Relaxed structures from a DFT study of Ni on Al's site in Al2O3 (R-3c)

They can include metastable forms, forms that only their symmetry keeps from distorting, and reference structures, such as a clean host or a free molecule. Many lattices were held, and may come from another functional.

A supercell with the defect (31 Al, 1 Ni and 48 O atoms, charge -1, net moment 2 μB), relaxed in r2SCAN:
80
Lattice="-4.7539 -8.2341 0 -9.5079 0 0 -4.7539 -2.7447 -8.6536" pbc="T T T"
Al -14.262 -8.234 -8.411
Al -9.504 -8.232 -8.411
Al -11.884 -4.121 -8.411
Al -7.134 -4.115 -8.411
O -13.369 -9.594 -7.571
O -8.515 -9.512 -7.609
O -15.886 -8.327 -7.571
O -11.153 -8.341 -7.572
O -13.531 -6.78 -7.572
O -8.774 -6.738 -7.574
O -10.958 -5.5 -7.574
O -6.215 -5.488 -7.572
O -13.488 -4.338 -7.608
O -8.792 -4.227 -7.574
O -11.156 -2.637 -7.572
O -6.52 -2.617 -7.609
Ni -4.754 -2.745 -6.755
Al -11.891 -6.869 -6.73
Al -7.122 -6.864 -6.73
Al -9.51 -2.736 -6.73
Al -16.667 -9.617 -6.259
Al -11.862 -9.626 -6.259
Al -14.257 -5.46 -6.259
Al -9.508 -5.49 -6.254
O -14.994 -9.718 -5.408
O -12.612 -8.128 -5.408
O -7.858 -8.117 -5.404
O -15.179 -6.859 -5.408
O -10.427 -6.857 -5.405
O -12.607 -5.607 -5.403
O -7.864 -5.604 -5.405
O -10.233 -4.011 -5.406
O -8.058 -2.747 -5.403
O -10.279 -9.676 -5.342
O -5.498 -4.066 -5.342
O -12.747 -2.729 -5.342
Al -14.262 -8.235 -4.575
Al -9.509 -8.229 -4.56
Al -11.88 -4.12 -4.56
Al -7.135 -4.121 -4.56
Al -11.887 -6.863 -4.09
Al -7.129 -6.863 -4.09
Al -9.508 -2.742 -4.09
Al -4.754 -2.745 -4.143
O -10.973 -8.22 -3.224
O -6.209 -8.235 -3.246
O -13.534 -6.973 -3.245
O -8.782 -6.967 -3.249
O -11.151 -5.377 -3.249
O -6.412 -5.392 -3.224
O -8.59 -4.122 -3.249
O -3.828 -4.112 -3.241
O -11.139 -2.855 -3.223
O -6.4 -2.862 -3.24
O -8.78 -1.259 -3.246
O -4.033 -1.258 -3.241
Al -9.508 -5.49 -2.4
Al -4.747 -5.485 -2.405
Al -7.13 -1.381 -2.405
Al -2.385 -1.369 -2.405
Al -14.262 -8.234 -1.915
Al -9.517 -8.237 -1.928
Al -11.882 -4.108 -1.928
Al -7.124 -4.124 -1.928
O -12.613 -8.35 -1.08
O -7.874 -8.345 -1.107
O -5.48 -6.751 -1.08
O -10.241 -6.749 -1.085
O -12.797 -5.477 -1.107
O -8.051 -5.495 -1.085
O -10.231 -4.227 -1.085
O -5.478 -4.23 -1.079
O -7.853 -2.649 -1.107
O -3.107 -2.631 -1.079
O -10.431 -1.371 -1.08
O -5.676 -1.376 -1.079
Al -7.14 -6.873 -0.237
Al -11.89 -6.849 -0.237
Al -9.493 -2.747 -0.237
Al -4.754 -2.745 -0.237

A supercell with the defect (63 Al, 1 Ni and 96 O atoms, charge -1, net moment 2 μB), relaxed in r2SCAN:
160
Lattice="9.5079 -5.4894 -4.3268 0 10.9788 -4.3268 9.5079 5.4894 4.3268" pbc="T T T"
Ni 9.508 5.489 -6.753
Al 9.511 2.777 -6.257
Al 7.157 6.843 -6.257
Al 11.855 6.849 -6.257
O 8.78 -1.479 -5.411
O 8.587 1.371 -5.411
O 11.165 2.629 -5.406
O 6.202 5.485 -5.406
O 13.535 6.751 -5.411
O 6.402 8.346 -5.411
O 11.157 8.354 -5.406
O 8.764 4.17 -5.337
O 11.022 5.505 -5.337
O 8.736 6.793 -5.337
Al 9.508 0.005 -4.572
Al 7.127 4.113 -4.558
Al 11.891 4.116 -4.558
Al 4.758 8.231 -4.572
Al 9.506 8.24 -4.558
Al 14.257 8.232 -4.572
Al 9.51 -2.741 -4.083
Al 7.132 1.372 -4.086
Al 11.884 1.374 -4.092
Al 4.756 5.489 -4.092
Al 9.508 5.489 -4.137
Al 14.261 5.491 -4.086
Al 2.379 9.603 -4.083
Al 7.13 9.605 -4.086
Al 11.884 9.605 -4.092
Al 16.635 9.607 -4.083
O 10.504 -4.021 -3.282
O 0.774 9.382 -3.282
O 17.246 11.107 -3.282
O 7.86 -2.849 -3.246
O 5.481 -1.256 -3.246
O 10.237 -1.245 -3.25
O 8.049 0 -3.244
O 12.805 0.001 -3.249
O 5.48 1.261 -3.244
O 10.235 1.268 -3.246
O 7.846 2.842 -3.221
O 12.616 2.853 -3.244
O 5.67 4.116 -3.244
O 10.434 4.119 -3.231
O 15.183 4.116 -3.244
O 3.106 5.378 -3.249
O 7.858 5.372 -3.231
O 12.631 5.373 -3.221
O 5.489 6.971 -3.246
O 10.231 6.977 -3.231
O 14.991 6.971 -3.244
O 3.312 8.225 -3.25
O 12.8 8.229 -3.246
O 17.553 8.232 -3.246
O 8.046 8.252 -3.221
O 5.483 9.498 -3.244
O 10.237 9.5 -3.244
O 14.975 9.488 -3.25
O 3.11 11.086 -3.246
O 7.859 11.091 -3.244
O 12.612 11.089 -3.249
Al 7.131 -1.379 -2.401
Al 11.885 -1.38 -2.409
Al 4.753 2.745 -2.403
Al 14.262 2.744 -2.403
Al 9.507 2.752 -2.407
Al 2.37 6.865 -2.409
Al 7.138 6.859 -2.407
Al 11.879 6.857 -2.407
Al 16.645 6.865 -2.401
Al 4.748 10.982 -2.401
Al 9.508 10.979 -2.403
Al 14.268 10.983 -2.409
Al 4.752 0 -1.923
Al 9.508 0.003 -1.927
Al 14.255 0 -1.932
Al 2.38 4.123 -1.932
Al 7.134 4.119 -1.923
Al 11.882 4.119 -1.923
Al 16.64 4.116 -1.923
Al 4.756 8.232 -1.927
Al 9.508 8.23 -1.923
Al 14.259 8.233 -1.927
Al 11.888 12.345 -1.932
Al 7.131 12.353 -1.923
O 3.836 -1.375 -1.084
O 8.587 -1.361 -1.076
O 13.34 -1.369 -1.082
O 1.652 -0.113 -1.082
O 6.401 -0.109 -1.081
O 11.157 -0.107 -1.086
O 15.894 -0.112 -1.108
O 4.026 1.485 -1.084
O 8.781 1.484 -1.079
O 13.528 1.485 -1.091
O 18.287 1.488 -1.082
O 6.21 2.745 -1.078
O 10.964 2.745 -1.08
O 15.716 2.744 -1.084
O 1.464 2.759 -1.108
O 4.029 4.01 -1.091
O 8.779 4.006 -1.074
O 13.533 4.006 -1.078
O 1.652 5.6 -1.082
O 6.403 5.601 -1.08
O 11.157 5.6 -1.074
O 15.909 5.598 -1.081
O 3.836 6.859 -1.086
O 8.587 6.862 -1.074
O 13.34 6.863 -1.079
O 6.402 8.122 -1.079
O 11.156 8.123 -1.08
O 15.901 8.118 -1.076
O 4.035 9.712 -1.076
O 8.78 9.717 -1.078
O 13.53 9.716 -1.086
O 6.213 10.979 -1.081
O 10.966 10.973 -1.091
O 8.781 12.239 -1.084
O 13.531 12.237 -1.082
O 6.399 13.833 -1.084
O 11.165 13.821 -1.108
O 8.584 15.094 -1.082
Al 2.373 1.388 -0.236
Al 7.132 1.372 -0.239
Al 11.884 1.373 -0.244
Al 16.627 1.362 -0.236
Al 4.754 5.49 -0.244
Al 9.508 5.489 -0.233
Al 14.261 5.491 -0.239
Al 7.129 9.605 -0.239
Al 11.885 9.606 -0.244
Al 9.523 13.719 -0.236
Al 4.762 2.747 0.239
Al 9.508 2.745 0.24
Al 14.256 2.75 0.239
Al 7.131 6.862 0.24
Al 11.885 6.861 0.24
Al 9.506 10.971 0.239
O 5.679 1.371 1.081
O 10.426 1.368 1.075
O 15.148 1.394 1.082
O 7.859 2.635 1.083
O 12.608 2.635 1.072
O 3.141 2.652 1.082
O 5.486 4.231 1.072
O 10.234 4.228 1.083
O 8.052 5.491 1.083
O 12.804 5.488 1.083
O 10.237 6.749 1.083
O 5.48 6.755 1.075
O 7.861 8.344 1.083
O 12.618 8.345 1.075
O 10.429 9.602 1.072
O 7.855 10.865 1.081
O 10.234 12.422 1.082
Al 7.129 4.122 1.927
Al 11.881 4.113 1.927
Al 9.513 8.233 1.927
Al 9.508 5.489 2.419

A supercell with the defect (31 Al, 1 Ni and 48 O atoms, charge -1, net moment 2 μB), relaxed in HSE06:
80
Lattice="-4.7509 -8.2288 0 -9.5018 0 0 -4.7509 -2.7429 -8.6486" pbc="T T T"
Al -14.253 -8.229 -8.405
Al -9.498 -8.226 -8.406
Al -11.877 -4.119 -8.406
Al -7.131 -4.112 -8.406
O -13.361 -9.587 -7.567
O -8.509 -9.507 -7.606
O -15.876 -8.321 -7.567
O -11.146 -8.335 -7.568
O -13.523 -6.775 -7.567
O -8.768 -6.733 -7.57
O -10.951 -5.497 -7.57
O -6.211 -5.484 -7.568
O -13.48 -4.335 -7.606
O -8.787 -4.225 -7.57
O -11.149 -2.635 -7.568
O -6.516 -2.614 -7.606
Al -11.884 -6.864 -6.728
Al -7.117 -6.86 -6.728
Al -9.505 -2.734 -6.728
Ni -4.751 -2.743 -6.75
Al -16.655 -9.61 -6.254
Al -11.856 -9.618 -6.254
Al -14.248 -5.458 -6.255
Al -9.502 -5.486 -6.249
O -14.984 -9.712 -5.405
O -12.605 -8.122 -5.405
O -7.854 -8.112 -5.401
O -15.17 -6.855 -5.405
O -10.421 -6.853 -5.403
O -12.599 -5.603 -5.401
O -7.859 -5.6 -5.403
O -10.227 -4.007 -5.403
O -8.054 -2.746 -5.401
O -10.272 -9.671 -5.34
O -5.494 -4.062 -5.341
O -12.74 -2.727 -5.34
Al -14.253 -8.229 -4.574
Al -9.504 -8.225 -4.559
Al -11.873 -4.115 -4.559
Al -7.129 -4.118 -4.559
Al -11.88 -6.858 -4.087
Al -7.125 -6.859 -4.087
Al -9.502 -2.74 -4.087
Al -4.751 -2.743 -4.137
O -10.966 -8.214 -3.222
O -6.206 -8.229 -3.245
O -13.526 -6.968 -3.244
O -8.778 -6.963 -3.248
O -11.145 -5.372 -3.248
O -6.408 -5.388 -3.222
O -8.584 -4.12 -3.248
O -3.826 -4.109 -3.239
O -11.132 -2.853 -3.222
O -6.397 -2.86 -3.239
O -8.775 -1.257 -3.245
O -4.031 -1.257 -3.239
Al -9.502 -5.486 -2.4
Al -4.744 -5.481 -2.405
Al -7.126 -1.381 -2.405
Al -2.384 -1.368 -2.405
Al -14.253 -8.229 -1.914
Al -9.512 -8.231 -1.927
Al -11.875 -4.105 -1.927
Al -7.12 -4.122 -1.927
O -12.605 -8.345 -1.08
O -7.87 -8.34 -1.107
O -10.235 -6.745 -1.085
O -5.476 -6.746 -1.081
O -12.789 -5.473 -1.107
O -8.047 -5.491 -1.085
O -10.225 -4.224 -1.085
O -5.475 -4.227 -1.079
O -7.848 -2.647 -1.108
O -3.105 -2.629 -1.079
O -10.425 -1.369 -1.08
O -5.674 -1.375 -1.079
Al -7.136 -6.87 -0.238
Al -11.884 -6.844 -0.238
Al -9.487 -2.745 -0.238
Al -4.751 -2.743 -0.238

A supercell with the defect (31 Al, 1 Ni and 48 O atoms, charge -1, net moment 2 μB), relaxed in PBEsol:
80
Lattice="-4.7727 -8.2666 0 -9.5455 0 0 -4.7727 -2.7555 -8.6721" pbc="T T T"
Al -14.319 -8.266 -8.427
Al -9.543 -8.267 -8.425
Al -11.934 -4.135 -8.425
Al -7.16 -4.13 -8.425
O -13.417 -9.632 -7.589
O -8.552 -9.557 -7.622
O -15.952 -8.363 -7.588
O -11.199 -8.374 -7.589
O -13.587 -6.801 -7.589
O -8.81 -6.764 -7.591
O -11.001 -5.521 -7.591
O -6.238 -5.511 -7.59
O -13.547 -4.348 -7.621
O -8.826 -4.245 -7.59
O -11.2 -2.645 -7.59
O -6.538 -2.626 -7.622
Ni -4.773 -2.756 -6.76
Al -11.94 -6.895 -6.749
Al -7.15 -6.892 -6.748
Al -9.547 -2.746 -6.748
Al -16.738 -9.658 -6.272
Al -11.904 -9.665 -6.272
Al -14.314 -5.476 -6.272
Al -9.546 -5.511 -6.265
O -15.054 -9.758 -5.421
O -10.316 -9.716 -5.355
O -12.661 -8.16 -5.421
O -7.888 -8.148 -5.416
O -15.241 -6.884 -5.421
O -10.471 -6.884 -5.417
O -12.657 -5.631 -5.416
O -7.894 -5.628 -5.418
O -5.52 -4.077 -5.355
O -10.273 -4.025 -5.418
O -8.092 -2.757 -5.416
O -12.801 -2.742 -5.355
Al -14.319 -8.267 -4.59
Al -9.545 -8.26 -4.573
Al -11.927 -4.138 -4.573
Al -7.166 -4.136 -4.573
Al -4.773 -2.755 -4.152
Al -11.935 -6.891 -4.097
Al -7.156 -6.89 -4.097
Al -9.547 -2.752 -4.097
O -6.232 -8.267 -3.254
O -13.589 -7.002 -3.253
O -8.817 -6.996 -3.256
O -11.197 -5.397 -3.256
O -8.623 -4.137 -3.257
O -8.816 -1.261 -3.254
O -11.014 -8.252 -3.232
O -6.438 -5.41 -3.232
O -3.843 -4.128 -3.249
O -11.185 -2.868 -3.232
O -6.427 -2.874 -3.248
O -4.05 -1.262 -3.248
Al -9.546 -5.511 -2.409
Al -4.766 -5.506 -2.414
Al -7.158 -1.386 -2.414
Al -2.394 -1.375 -2.413
Al -14.319 -8.267 -1.917
Al -9.554 -8.27 -1.929
Al -11.931 -4.124 -1.929
Al -7.153 -4.139 -1.929
O -12.662 -8.385 -1.084
O -7.903 -8.38 -1.108
O -10.28 -6.775 -1.089
O -5.501 -6.775 -1.084
O -12.85 -5.5 -1.108
O -8.085 -5.516 -1.088
O -10.272 -4.246 -1.088
O -5.499 -4.249 -1.082
O -7.884 -2.656 -1.109
O -3.119 -2.64 -1.082
O -10.475 -1.377 -1.084
O -5.701 -1.381 -1.082
Al -11.938 -6.877 -0.241
Al -7.167 -6.9 -0.241
Al -9.533 -2.757 -0.241
Al -4.773 -2.756 -0.242
